Orthorhombic ErMn10P2 from first principles

The starting structure is that of DyFe10Si2 (Immm), with Dy replaced by Er, Fe replaced by Mn, and Si replaced by P.

Method
VASP relaxed the atoms and the lattice in PBE, with PBE PAW potentials (P, Mn_pv, Er_3), a 520 eV cutoff, Gaussian smearing of 0.1 eV and 6×6×6 k-points along the computed cell's own vectors. The spins are collinear and spin–orbit coupling is left out, so no moment has an orbital part. An atom's moment is the part within a sphere round it, so the atoms' moments needn't add up to the cell's. In a test, such moments on V to Ni lay typically 0.2 to 0.4 μB from measured ordered moments. In a test, a search of spin orders like the one below ended with antiparallel spins for three in four known antiferromagnets, and with parallel ones for seven in eight ferromagnets.

Computing times, on virtual CPUs of a shared Intel Xeon server
Method | k-points | Work | Runs | Total CPU time
PBE (VASP) | 6×6×6 | 1 cell of 13 atoms, relaxed | 7 | 84 h
A total includes any relaxation, mostly from another method's geometry, and further runs for band edges, spin states, other properties or references, whose cells and meshes can differ.

The 4f electrons of Er are frozen in the core, as in Er³⁺, so no computed moment includes theirs. By Hund's rules the free ion has 9 μB, from spin and orbit together, and a crystal's field can lower that. The PBE formation energy is against the pure elements, each relaxed by the same method, and has no fitted corrections. In a test on known compounds, such values lay typically 0.05 eV per atom from measured enthalpies, and over 0.18 in one case of ten. It doesn't show whether the crystal is stable against other compounds.

Structure
The crystal is orthorhombic (Immm). Its 13-atom cell in POSCAR format:
ErMn10P2
1.0
-2.322 4.0007 4.2056
2.322 -4.0007 4.2056
2.322 4.0007 -4.2056
P Mn Er
2 10 1
Direct
0.228 0.728 0.5
0.772 0.272 0.5
0.6309 0.6309 0
0.3691 0.3691 0
0.3657 0 0.3657
0.6343 0 0.6343
0.7914 0.5 0.2914
0.2086 0.5 0.7086
0.5 0.5 0.5
0.5 0 0
0 0.5 0
0 0 0.5
0 0 0

Spin moments in μB, without the 4f electrons of Er, in the same order of atoms:
PBE: −0.02 −0.02 −0.46 −0.46 −0.79 −0.79 2.08 2.08 0.75 0.75 0.75 0.75 −0.06

Results
Property | Method and value
Net spin moment of the 13-atom cell, without the 4f electrons of Er | PBE gives 4.71 μB
Formation energy | PBE gives −0.234 eV/atom
Volume | PBE gives 12.02 Å³ per atom

In PBE the state given has antiparallel spins that don't cancel, and no gap or one of under 0.1 eV. Its spins started with sizes of 4 μB on Mn. The crystal was first relaxed from a start with parallel spins, and one other pattern of signs was then tried at that geometry. The first state is the one given. The other had antiparallel spins that cancel, and lay 6 meV per atom of Mn above it. So small a difference leaves the true order open. The relaxation kept the symmetry of the atoms and their starting spins. Any distortions of under 0.02 Å were then averaged out.